Relaxed structures: Bi7O5F11

In Bi7O5F11, every Bi atom was replaced by Sb or La. Each began in the structure of Bi7O5F11, and the atoms and the lattice relaxed within its symmetry.

Bi7O5F11 (C2), relaxed in PBEsol (VASP):
{"group": "C2", "cell": {"a": 13.41, "b": 5.546, "c": 9.154, "beta": 95.75}, "sites": [["Bi", "2a", 0, 0.0007, 0], ["Bi", "4c", 0.0696, 0.6041, 0.7112], ["Bi", "4c", 0.1269, 0.0221, 0.4215], ["Bi", "4c", 0.1933, 0.5919, 0.1392], ["F", "2b", 0, 0.3011, 0.5], ["F", "4c", 0.0596, 0.328, 0.2186], ["F", "4c", 0.1445, 0.9687, 0.6902], ["F", "4c", 0.1757, 0.2411, 0.9818], ["F", "4c", 0.1909, 0.6533, 0.4652], ["F", "4c", 0.2479, 0.9632, 0.2449], ["O", "2b", 0, 0.8074, 0.5], ["O", "4c", 0.0594, 0.8204, 0.2245], ["O", "4c", 0.1081, 0.7293, 0.9474]]}
